Relaxed structures: Ta6NbC7

The amount of Si in Ta6NbC7 was varied, by putting it in place of one C atom (site 4 of 4) in cells of 42 and 14 atoms. In each cell the atoms and the lattice relaxed.

Ta6NbC7 (R-3m), relaxed in r2SCAN (VASP):
{"group": "R-3m", "cell": {"a": 3.161, "c": 54.191}, "sites": [["C", "3a", 0, 0, 0], ["C", "6c", 0, 0, 0.1425], ["C", "6c", 0, 0, 0.2858], ["C", "6c", 0, 0, 0.4285], ["Nb", "3b", 0, 0, 0.5], ["Ta", "6c", 0, 0, 0.0713], ["Ta", "6c", 0, 0, 0.2142], ["Ta", "6c", 0, 0, 0.3572]]}

Si substituting for C (site 4 of 4) in Ta6NbC7 (R-3m), 4.76% Si, relaxed in r2SCAN (VASP):
{"group": "C2/m", "cell": {"a": 5.516, "b": 9.561, "c": 18.302, "beta": 95.75}, "sites": [["C", "4g", 0, 0.3335, 0], ["C", "4i", 0.0696, 0.5, 0.7114], ["C", "4i", 0.143, 0, 0.4282], ["C", "4i", 0.2226, 0.5, 0.1474], ["C", "8j", 0.0707, 0.1669, 0.7114], ["C", "8j", 0.1427, 0.3332, 0.4282], ["C", "8j", 0.2127, 0.1633, 0.1473], ["Nb", "2d", 0, 0.5, 0.5], ["Nb", "4h", 0, 0.1664, 0.5], ["Si", "2a", 0, 0, 0], ["Ta", "4i", 0.072, 0, 0.2151], ["Ta", "4i", 0.1147, 0.5, 0.9215], ["Ta", "4i", 0.2118, 0, 0.6405], ["Ta", "8j", 0.0727, 0.3332, 0.2182], ["Ta", "8j", 0.1523, 0.1794, 0.9214], ["Ta", "8j", 0.2142, 0.334, 0.6404]]}

Si substituting for C (site 4 of 4) in Ta6NbC7 (R-3m), 4.76% Si, relaxed in PBEsol (VASP):
{"group": "C2/m", "cell": {"a": 5.484, "b": 9.504, "c": 18.198, "beta": 95.75}, "sites": [["C", "4g", 0, 0.3335, 0], ["C", "4i", 0.0697, 0.5, 0.7112], ["C", "4i", 0.143, 0, 0.4287], ["C", "4i", 0.2233, 0.5, 0.1475], ["C", "8j", 0.0707, 0.1669, 0.7112], ["C", "8j", 0.1429, 0.3333, 0.4286], ["C", "8j", 0.2123, 0.163, 0.1474], ["Nb", "2d", 0, 0.5, 0.5], ["Nb", "4h", 0, 0.1666, 0.5], ["Si", "2a", 0, 0, 0], ["Ta", "4i", 0.0723, 0, 0.216], ["Ta", "4i", 0.1144, 0.5, 0.9213], ["Ta", "4i", 0.2124, 0, 0.6404], ["Ta", "8j", 0.0728, 0.3332, 0.2182], ["Ta", "8j", 0.1527, 0.1796, 0.9212], ["Ta", "8j", 0.2139, 0.3338, 0.6404]]}

Si substituting for C (site 4 of 4) in Ta6NbC7 (R-3m), 14.3% Si, relaxed in r2SCAN (VASP):
14
Lattice="-3.1488 0 0 1.5744 -2.727 0 1.5744 0.909 19.5895" pbc="T T T"
Si 0 0 0
Ta -1.574 -0.909 2.134
C 0 -1.818 3.299
Ta 0 0 4.596
C -1.574 -0.909 5.905
Ta 0 -1.818 7.219
C 0 0 8.478
Nb 1.574 -0.909 9.795
C 0 -1.818 11.112
Ta 0 0 12.371
C 1.574 -0.909 13.685
Ta 0 -1.818 14.994
C 0 0 16.291
Ta 1.574 -0.909 17.456

Si substituting for C (site 4 of 4) in Ta6NbC7 (R-3m), 14.3% Si, relaxed in PBEsol (VASP):
14
Lattice="-3.1288 0 0 1.5644 -2.7096 0 1.5644 0.9032 19.514" pbc="T T T"
Si 0 0 0
Ta -1.564 -0.903 2.131
C 0 -1.806 3.295
Ta 0 0 4.587
C -1.564 -0.903 5.887
Ta 0 -1.806 7.195
C 0 0 8.454
Nb 1.564 -0.903 9.757
C 0 -1.806 11.06
Ta 0 0 12.319
C 1.564 -0.903 13.627
Ta 0 -1.806 14.927
C 0 0 16.219
Ta 1.564 -0.903 17.384
